Relaxed structures: CdZn3Se4

In CdZn3Se4, every Se atom was replaced by S or Te. Each began in the structure of CdZn3Se4, and the atoms and the lattice relaxed within its symmetry.

CdZn3Se4 (P-4m2), relaxed in LDA (VASP):
{"group": "P-4m2", "cell": {"a": 4.01, "c": 11.451}, "sites": [["Cd", "1a", 0, 0, 0], ["Se", "2g", 0, 0.5, 0.143], ["Se", "2g", 0, 0.5, 0.6193], ["Zn", "1d", 0, 0, 0.5], ["Zn", "2f", 0.5, 0.5, 0.2614]]}

CdZn3Se4 (P-4m2), relaxed in HSE12+SOC (our DFT code):
{"group": "P-4m2", "cell": {"a": 4.089, "c": 11.675}, "sites": [["Cd", "1a", 0, 0, 0], ["Se", "2g", 0, 0.5, 0.1416], ["Se", "2g", 0, 0.5, 0.6197], ["Zn", "1d", 0, 0, 0.5], ["Zn", "2f", 0.5, 0.5, 0.2606]]}

CdZn3S4 (P-4m2), relaxed in HSE06 (our DFT code):
{"group": "P-4m2", "cell": {"a": 3.903, "c": 11.153}, "sites": [["Cd", "1a", 0, 0, 0], ["S", "2g", 0, 0.5, 0.1433], ["S", "2g", 0, 0.5, 0.6191], ["Zn", "1d", 0, 0, 0.5], ["Zn", "2f", 0.5, 0.5, 0.2618]]}

CdZn3S4 (P-4m2), relaxed in HSE12+SOC (our DFT code):
{"group": "P-4m2", "cell": {"a": 3.897, "c": 11.14}, "sites": [["Cd", "1a", 0, 0, 0], ["S", "2g", 0, 0.5, 0.1432], ["S", "2g", 0, 0.5, 0.6191], ["Zn", "1d", 0, 0, 0.5], ["Zn", "2f", 0.5, 0.5, 0.2618]]}

CdZn3Te4 (P-4m2), relaxed in HSE06 (our DFT code):
{"group": "P-4m2", "cell": {"a": 4.411, "c": 12.551}, "sites": [["Cd", "1a", 0, 0, 0], ["Te", "2g", 0, 0.5, 0.1394], ["Te", "2g", 0, 0.5, 0.6204], ["Zn", "1d", 0, 0, 0.5], ["Zn", "2f", 0.5, 0.5, 0.2591]]}

CdZn3Te4 (P-4m2), relaxed in LDA (VASP):
{"group": "P-4m2", "cell": {"a": 4.313, "c": 12.267}, "sites": [["Cd", "1a", 0, 0, 0], ["Te", "2g", 0, 0.5, 0.1403], ["Te", "2g", 0, 0.5, 0.6201], ["Zn", "1d", 0, 0, 0.5], ["Zn", "2f", 0.5, 0.5, 0.2597]]}

CdZn3Te4 (P-4m2), relaxed in HSE12+SOC (our DFT code):
{"group": "P-4m2", "cell": {"a": 4.402, "c": 12.547}, "sites": [["Cd", "1a", 0, 0, 0], ["Te", "2g", 0, 0.5, 0.1392], ["Te", "2g", 0, 0.5, 0.6205], ["Zn", "1d", 0, 0, 0.5], ["Zn", "2f", 0.5, 0.5, 0.259]]}

CdZn3S4 (P-4m2), held on the lattice of CdZn3Se4, relaxed in HSE06 (our DFT code):
{"group": "P-4m2", "cell": {"a": 4.097, "c": 11.687}, "sites": [["Cd", "1a", 0, 0, 0], ["S", "2g", 0, 0.5, 0.1421], ["S", "2g", 0, 0.5, 0.6194], ["Zn", "1d", 0, 0, 0.5], ["Zn", "2f", 0.5, 0.5, 0.2611]]}

CdZn3S4 (P-4m2), held on the lattice of CdZn3Se4, relaxed in HSE12+SOC (our DFT code):
{"group": "P-4m2", "cell": {"a": 4.089, "c": 11.675}, "sites": [["Cd", "1a", 0, 0, 0], ["S", "2g", 0, 0.5, 0.1419], ["S", "2g", 0, 0.5, 0.6195], ["Zn", "1d", 0, 0, 0.5], ["Zn", "2f", 0.5, 0.5, 0.261]]}
